Relaxed structures: TaNiSi

Biaxial strain was applied to TaNiSi in the (001) plane. Positive strain is tensile. Indices refer to the conventional cell of the ordered crystal (F-43m). The atoms and the rest of the lattice relaxed, so that the only stress is the imposed one.

TaNiSi (F-43m), relaxed in TM (VASP):
{"group": "F-43m", "cell": {"a": 5.612}, "sites": [["Ni", "4a", 0, 0, 0], ["Si", "4c", 0.25, 0.25, 0.25], ["Ta", "4d", 0.25, 0.25, 0.75]]}

TaNiSi (F-43m), relaxed in r2SCAN+rVV10 (our DFT code):
{"group": "F-43m", "cell": {"a": 5.617}, "sites": [["Ni", "4a", 0, 0, 0], ["Si", "4c", 0.25, 0.25, 0.25], ["Ta", "4d", 0.25, 0.25, 0.75]]}

TaNiSi (F-43m), relaxed in HSE06 (our DFT code):
{"group": "F-43m", "cell": {"a": 5.62}, "sites": [["Ni", "4a", 0, 0, 0], ["Si", "4c", 0.25, 0.25, 0.25], ["Ta", "4d", 0.25, 0.25, 0.75]]}

TaNiSi (F-43m), relaxed in HISS (our DFT code):
{"group": "F-43m", "cell": {"a": 5.6}, "sites": [["Ni", "4a", 0, 0, 0], ["Si", "4c", 0.25, 0.25, 0.25], ["Ta", "4d", 0.25, 0.25, 0.75]]}

TaNiSi (F-43m), -2% biaxial strain in the (001) plane, relaxed in r2SCAN (our DFT code):
{"group": "I-4m2", "cell": {"a": 3.901, "c": 5.749}, "sites": [["Ni", "2a", 0, 0, 0], ["Si", "2d", 0, 0.5, 0.75], ["Ta", "2c", 0, 0.5, 0.25]]}

TaNiSi (F-43m), -2% biaxial strain in the (001) plane, relaxed in PBEsol (our DFT code):
{"group": "I-4m2", "cell": {"a": 3.888, "c": 5.731}, "sites": [["Ni", "2a", 0, 0, 0], ["Si", "2d", 0, 0.5, 0.75], ["Ta", "2c", 0, 0.5, 0.25]]}

TaNiSi (F-43m), -2% biaxial strain in the (001) plane, relaxed in LDA (GPAW):
{"group": "I-4m2", "cell": {"a": 3.858, "c": 5.686}, "sites": [["Ni", "2a", 0, 0, 0], ["Si", "2d", 0, 0.5, 0.75], ["Ta", "2c", 0, 0.5, 0.25]]}

TaNiSi (F-43m), -2% biaxial strain in the (001) plane, relaxed in TM (VASP):
{"group": "I-4m2", "cell": {"a": 3.889, "c": 5.728}, "sites": [["Ni", "2a", 0, 0, 0], ["Si", "2d", 0, 0.5, 0.75], ["Ta", "2c", 0, 0.5, 0.25]]}

TaNiSi (F-43m), -2% biaxial strain in the (001) plane, relaxed in r2SCAN+rVV10 (our DFT code):
{"group": "I-4m2", "cell": {"a": 3.893, "c": 5.735}, "sites": [["Ni", "2a", 0, 0, 0], ["Si", "2d", 0, 0.5, 0.75], ["Ta", "2c", 0, 0.5, 0.25]]}

TaNiSi (F-43m), -2% biaxial strain in the (001) plane, relaxed in HSE06 (our DFT code):
{"group": "I-4m2", "cell": {"a": 3.894, "c": 5.744}, "sites": [["Ni", "2a", 0, 0, 0], ["Si", "2d", 0, 0.5, 0.75], ["Ta", "2c", 0, 0.5, 0.25]]}

TaNiSi (F-43m), -2% biaxial strain in the (001) plane, relaxed in HISS (our DFT code):
{"group": "I-4m2", "cell": {"a": 3.88, "c": 5.722}, "sites": [["Ni", "2a", 0, 0, 0], ["Si", "2d", 0, 0.5, 0.75], ["Ta", "2c", 0, 0.5, 0.25]]}

TaNiSi (F-43m), -1% biaxial strain in the (001) plane, relaxed in r2SCAN (our DFT code):
{"group": "I-4m2", "cell": {"a": 3.941, "c": 5.688}, "sites": [["Ni", "2a", 0, 0, 0], ["Si", "2d", 0, 0.5, 0.75], ["Ta", "2c", 0, 0.5, 0.25]]}

TaNiSi (F-43m), -1% biaxial strain in the (001) plane, relaxed in PBEsol (our DFT code):
{"group": "I-4m2", "cell": {"a": 3.928, "c": 5.669}, "sites": [["Ni", "2a", 0, 0, 0], ["Si", "2d", 0, 0.5, 0.75], ["Ta", "2c", 0, 0.5, 0.25]]}

TaNiSi (F-43m), -1% biaxial strain in the (001) plane, relaxed in LDA (GPAW):
{"group": "I-4m2", "cell": {"a": 3.898, "c": 5.625}, "sites": [["Ni", "2a", 0, 0, 0], ["Si", "2d", 0, 0.5, 0.75], ["Ta", "2c", 0, 0.5, 0.25]]}

TaNiSi (F-43m), -1% biaxial strain in the (001) plane, relaxed in TM (VASP):
{"group": "I-4m2", "cell": {"a": 3.929, "c": 5.664}, "sites": [["Ni", "2a", 0, 0, 0], ["Si", "2d", 0, 0.5, 0.75], ["Ta", "2c", 0, 0.5, 0.25]]}

TaNiSi (F-43m), -1% biaxial strain in the (001) plane, relaxed in r2SCAN+rVV10 (our DFT code):
{"group": "I-4m2", "cell": {"a": 3.932, "c": 5.674}, "sites": [["Ni", "2a", 0, 0, 0], ["Si", "2d", 0, 0.5, 0.75], ["Ta", "2c", 0, 0.5, 0.25]]}

TaNiSi (F-43m), -1% biaxial strain in the (001) plane, relaxed in HSE06 (our DFT code):
{"group": "I-4m2", "cell": {"a": 3.934, "c": 5.682}, "sites": [["Ni", "2a", 0, 0, 0], ["Si", "2d", 0, 0.5, 0.75], ["Ta", "2c", 0, 0.5, 0.25]]}

TaNiSi (F-43m), -1% biaxial strain in the (001) plane, relaxed in HISS (our DFT code):
{"group": "I-4m2", "cell": {"a": 3.92, "c": 5.661}, "sites": [["Ni", "2a", 0, 0, 0], ["Si", "2d", 0, 0.5, 0.75], ["Ta", "2c", 0, 0.5, 0.25]]}

TaNiSi (F-43m), +1% biaxial strain in the (001) plane, relaxed in r2SCAN (our DFT code):
{"group": "I-4m2", "cell": {"a": 4.021, "c": 5.575}, "sites": [["Ni", "2a", 0, 0, 0], ["Si", "2d", 0, 0.5, 0.75], ["Ta", "2c", 0, 0.5, 0.25]]}

TaNiSi (F-43m), +1% biaxial strain in the (001) plane, relaxed in PBEsol (our DFT code):
{"group": "I-4m2", "cell": {"a": 4.007, "c": 5.556}, "sites": [["Ni", "2a", 0, 0, 0], ["Si", "2d", 0, 0.5, 0.75], ["Ta", "2c", 0, 0.5, 0.25]]}

TaNiSi (F-43m), +1% biaxial strain in the (001) plane, relaxed in LDA (GPAW):
{"group": "I-4m2", "cell": {"a": 3.976, "c": 5.514}, "sites": [["Ni", "2a", 0, 0, 0], ["Si", "2d", 0, 0.5, 0.75], ["Ta", "2c", 0, 0.5, 0.25]]}

TaNiSi (F-43m), +1% biaxial strain in the (001) plane, relaxed in TM (VASP):
{"group": "I-4m2", "cell": {"a": 4.008, "c": 5.559}, "sites": [["Ni", "2a", 0, 0, 0], ["Si", "2d", 0, 0.5, 0.75], ["Ta", "2c", 0, 0.5, 0.25]]}

TaNiSi (F-43m), +1% biaxial strain in the (001) plane, relaxed in r2SCAN+rVV10 (our DFT code):
{"group": "I-4m2", "cell": {"a": 4.012, "c": 5.563}, "sites": [["Ni", "2a", 0, 0, 0], ["Si", "2c", 0, 0.5, 0.25], ["Ta", "2d", 0, 0.5, 0.75]]}

TaNiSi (F-43m), +1% biaxial strain in the (001) plane, relaxed in HSE06 (our DFT code):
{"group": "I-4m2", "cell": {"a": 4.014, "c": 5.561}, "sites": [["Ni", "2a", 0, 0, 0], ["Si", "2d", 0, 0.5, 0.75], ["Ta", "2c", 0, 0.5, 0.25]]}

TaNiSi (F-43m), +1% biaxial strain in the (001) plane, relaxed in HISS (our DFT code):
{"group": "I-4m2", "cell": {"a": 3.999, "c": 5.541}, "sites": [["Ni", "2a", 0, 0, 0], ["Si", "2c", 0, 0.5, 0.25], ["Ta", "2d", 0, 0.5, 0.75]]}

TaNiSi (F-43m), +2% biaxial strain in the (001) plane, relaxed in r2SCAN (our DFT code):
{"group": "I-4m2", "cell": {"a": 4.06, "c": 5.523}, "sites": [["Ni", "2a", 0, 0, 0], ["Si", "2d", 0, 0.5, 0.75], ["Ta", "2c", 0, 0.5, 0.25]]}

TaNiSi (F-43m), +2% biaxial strain in the (001) plane, relaxed in PBEsol (our DFT code):
{"group": "I-4m2", "cell": {"a": 4.047, "c": 5.504}, "sites": [["Ni", "2a", 0, 0, 0], ["Si", "2d", 0, 0.5, 0.75], ["Ta", "2c", 0, 0.5, 0.25]]}

TaNiSi (F-43m), +2% biaxial strain in the (001) plane, relaxed in LDA (GPAW):
{"group": "I-4m2", "cell": {"a": 4.016, "c": 5.463}, "sites": [["Ni", "2a", 0, 0, 0], ["Si", "2c", 0, 0.5, 0.25], ["Ta", "2d", 0, 0.5, 0.75]]}

TaNiSi (F-43m), +2% biaxial strain in the (001) plane, relaxed in TM (VASP):
{"group": "I-4m2", "cell": {"a": 4.048, "c": 5.507}, "sites": [["Ni", "2a", 0, 0, 0], ["Si", "2c", 0, 0.5, 0.25], ["Ta", "2d", 0, 0.5, 0.75]]}

TaNiSi (F-43m), +2% biaxial strain in the (001) plane, relaxed in r2SCAN+rVV10 (our DFT code):
{"group": "I-4m2", "cell": {"a": 4.051, "c": 5.512}, "sites": [["Ni", "2a", 0, 0, 0], ["Si", "2d", 0, 0.5, 0.75], ["Ta", "2c", 0, 0.5, 0.25]]}

TaNiSi (F-43m), +2% biaxial strain in the (001) plane, relaxed in HSE06 (our DFT code):
{"group": "I-4m2", "cell": {"a": 4.053, "c": 5.509}, "sites": [["Ni", "2a", 0, 0, 0], ["Si", "2c", 0, 0.5, 0.25], ["Ta", "2d", 0, 0.5, 0.75]]}

TaNiSi (F-43m), +2% biaxial strain in the (001) plane, relaxed in HISS (our DFT code):
{"group": "I-4m2", "cell": {"a": 4.039, "c": 5.49}, "sites": [["Ni", "2a", 0, 0, 0], ["Si", "2d", 0, 0.5, 0.75], ["Ta", "2c", 0, 0.5, 0.25]]}

TaNiSi (F-43m), +2% biaxial strain in the (001) plane, other dimensions held, relaxed in r2SCAN (our DFT code):
{"group": "I-4m2", "cell": {"a": 4.06, "c": 5.63}, "sites": [["Ni", "2a", 0, 0, 0], ["Si", "2d", 0, 0.5, 0.75], ["Ta", "2c", 0, 0.5, 0.25]]}

TaNiSi (F-43m), +2% biaxial strain in the (001) plane, other dimensions held, relaxed in PBEsol (our DFT code):
{"group": "I-4m2", "cell": {"a": 4.047, "c": 5.611}, "sites": [["Ni", "2a", 0, 0, 0], ["Si", "2d", 0, 0.5, 0.75], ["Ta", "2c", 0, 0.5, 0.25]]}

TaNiSi (F-43m), +2% biaxial strain in the (001) plane, other dimensions held, relaxed in LDA (GPAW):
{"group": "I-4m2", "cell": {"a": 4.016, "c": 5.568}, "sites": [["Ni", "2a", 0, 0, 0], ["Si", "2c", 0, 0.5, 0.25], ["Ta", "2d", 0, 0.5, 0.75]]}

TaNiSi (F-43m), +2% biaxial strain in the (001) plane, other dimensions held, relaxed in TM (VASP):
{"group": "I-4m2", "cell": {"a": 4.048, "c": 5.612}, "sites": [["Ni", "2a", 0, 0, 0], ["Si", "2c", 0, 0.5, 0.25], ["Ta", "2d", 0, 0.5, 0.75]]}

TaNiSi (F-43m), +2% biaxial strain in the (001) plane, other dimensions held, relaxed in r2SCAN+rVV10 (our DFT code):
{"group": "I-4m2", "cell": {"a": 4.051, "c": 5.617}, "sites": [["Ni", "2a", 0, 0, 0], ["Si", "2d", 0, 0.5, 0.75], ["Ta", "2c", 0, 0.5, 0.25]]}

TaNiSi (F-43m), +2% biaxial strain in the (001) plane, other dimensions held, relaxed in HSE06 (our DFT code):
{"group": "I-4m2", "cell": {"a": 4.053, "c": 5.62}, "sites": [["Ni", "2a", 0, 0, 0], ["Si", "2c", 0, 0.5, 0.25], ["Ta", "2d", 0, 0.5, 0.75]]}

TaNiSi (F-43m), +2% biaxial strain in the (001) plane, other dimensions held, relaxed in HISS (our DFT code):
{"group": "I-4m2", "cell": {"a": 4.039, "c": 5.6}, "sites": [["Ni", "2a", 0, 0, 0], ["Si", "2d", 0, 0.5, 0.75], ["Ta", "2c", 0, 0.5, 0.25]]}
